Tetragonal Co2ZnSi2 from first principles

Co2ZnSi2 was derived from Co2CuSi2 (P4/mbm) by replacing Cu by Zn.

r2SCAN: meta-GGA DFT (our DFT code), gave the structure
HSE06: hybrid DFT (our DFT code), at the r2SCAN geometry
PBEsol: plane-wave DFT (our DFT code), relaxed for itself
MACE-MPA-0: machine-learned potential, relaxed for itself

Computing times, on virtual CPUs of a shared AMD EPYC server
Method | k-points | One run
r2SCAN (our DFT code) | 5×5×12 | 56 s on 1 CPU
PBEsol (our DFT code) | 5×5×12 | 28 s on 1 CPU
SCAN+rVV10 (VASP) | 5×5×12 | not given
LAK (VASP) | 5×5×12 | not given
HSE06 (our DFT code) | 5×5×11 | 43 s on 4 CPUs
MACE-MPA-0 | n/a | under 1 s on 1 CPU
One run is the wall time to compute the 10-atom cell from scratch, at fixed geometry with those k-points, plus any analysis of its bands, orbitals and charges, which differs between methods.

A machine-learned potential finds that this structure, once disturbed, distorts and gains at least 41 meV per atom. The properties listed below are for a state with no moment on Co. HSE06 tends to make a metal's bands too wide and its moments too large, so a GGA is often nearer to measurement. The density of states is a broadened average over interpolated bands, and can be 20% or more from the value at the Fermi level itself.

The crystal is tetragonal (P4/mbm). Its primitive cell in fractional coordinates:
a, b, c = 6.682, 6.682, 2.562 Å; α, β, γ = 90°, 90°, 90°
Si 0.3574 0.8574 0.5
Si 0.6426 0.1426 0.5
Si 0.1426 0.3574 0.5
Si 0.8574 0.6426 0.5
Co 0.1503 0.6503 0
Co 0.8497 0.3497 0
Co 0.3497 0.1503 0
Co 0.6503 0.8497 0
Zn 0 0 0.5
Zn 0.5 0.5 0.5

Property | r2SCAN | HSE06 | PBEsol | MACE-MPA-0
Formation energy (eV/atom) | −0.196 | n/a | −0.383 | −0.314
Volume per atom (Å³) | 11.44 | n/a | 11.42 | 11.68
Density of states at E_F (states/eV per atom) | 0.32 | 0.21 | 0.35 | n/a
Highest phonon at Γ (cm⁻¹) | n/a | n/a | 443 | 393

It has no band gap in r2SCAN, and the states at the Fermi level are mainly Co d. It has none in HSE06 either.

At 0 K, PBEsol finds it unstable against strain.